Relaxed structures: Zr4S5SeTe2

Sheets with different numbers of layers were taken from layered Zr4S5SeTe2, stacked as in the bulk. Each sheet stands free in vacuum, and its atoms and in-plane lattice relaxed.

Zr4S5SeTe2 (Pm), relaxed in rVV10:
{"group": "Pm", "cell": {"a": 9.077, "b": 3.792, "c": 9.103, "beta": 92.64}, "sites": [["S", "1a", 0.0453, 0, 0.7189], ["S", "1a", 0.5511, 0, 0.2141], ["S", "1a", 0.9461, 0, 0.2771], ["S", "1b", 0.1966, 0.5, 0.031], ["S", "1b", 0.2939, 0.5, 0.4672], ["Se", "1b", 0.7923, 0.5, 0.9509], ["Te", "1a", 0.4726, 0, 0.8108], ["Te", "1b", 0.7281, 0.5, 0.5574], ["Zr", "1a", 0.0069, 0, 0.0053], ["Zr", "1a", 0.4851, 0, 0.4837], ["Zr", "1b", 0.2329, 0.5, 0.7433], ["Zr", "1b", 0.7493, 0.5, 0.2403]]}

A sheet of Zr4S5SeTe2 (Pm), 1 layer, relaxed in r2SCAN+D3(BJ):
12
Lattice="13.0265 0 0 0 3.7729 0 0 0 16.4039" pbc="T T F"
Te 8.771 0 6.384
Te 5.294 1.886 6.408
S 12.064 1.886 7.028
S 2.108 0 7.056
Zr 6.509 0 8.277
Zr 9.84 1.886 8.329
Zr 3.2 1.886 8.435
Zr 13.014 0 8.461
S 7.599 1.886 9.583
S 4.413 0 9.713
S 10.777 0 9.752
Se 1.083 1.886 10.078

A sheet of Zr4S5SeTe2 (Pm), 1 layer, relaxed in rVV10:
12
Lattice="13.1251 0 0 0 3.7919 0 0 0 16.4039" pbc="T T F"
Te 8.821 0 6.355
Te 5.342 1.896 6.387
S 2.133 0 7.031
S 12.149 1.896 6.994
Zr 6.555 0 8.308
Zr 9.92 1.896 8.334
Zr 13.116 0 8.438
Zr 3.22 1.896 8.441
S 7.667 1.896 9.613
S 4.44 0 9.741
S 10.865 0 9.763
Se 1.084 1.896 10.101

A sheet of Zr4S5SeTe2 (Pm), 2 layers, relaxed in r2SCAN+D3(BJ):
24
Lattice="13.0307 0 0 0 3.7683 0 0 0 22.6818" pbc="T T F"
Te 8.731 0 6.378
Te 5.351 1.884 6.399
S 2.134 0 6.929
S 12.006 1.884 6.887
Zr 6.506 0 8.316
Zr 13.011 0 8.275
Zr 3.202 1.884 8.332
Zr 9.832 1.884 8.3
S 7.619 1.884 9.613
S 4.365 0 9.673
S 10.825 0 9.677
Se 1.045 1.884 9.9
Te 2.244 0 12.816
Te 11.84 1.884 12.796
S 8.623 0 13.329
S 5.495 1.884 13.319
Zr 6.493 0 14.717
Zr 13.013 0 14.686
Zr 3.317 1.884 14.739
Zr 9.697 1.884 14.742
S 1.079 1.884 15.998
S 4.313 0 16.117
S 10.873 0 16.056
Se 7.57 1.884 16.351

A sheet of Zr4S5SeTe2 (Pm), 2 layers, relaxed in rVV10:
24
Lattice="13.1365 0 0 0 3.7908 0 0 0 22.6818" pbc="T T F"
Te 8.781 0 6.379
Te 5.417 1.895 6.402
S 2.165 0 6.907
S 12.086 1.895 6.861
Zr 13.121 0 8.246
Zr 3.228 1.895 8.34
Zr 9.915 1.895 8.331
Zr 6.556 0 8.384
S 4.387 0 9.72
S 10.927 0 9.708
S 7.693 1.895 9.682
Se 1.045 1.895 9.92
Te 2.256 0 12.783
Te 11.942 1.895 12.76
S 8.699 0 13.277
S 5.527 1.895 13.265
Zr 6.549 0 14.667
Zr 13.115 0 14.7
Zr 3.349 1.895 14.742
Zr 9.769 1.895 14.726
S 1.094 1.895 16.016
S 4.362 0 16.119
S 10.949 0 16.061
Se 7.624 1.895 16.35
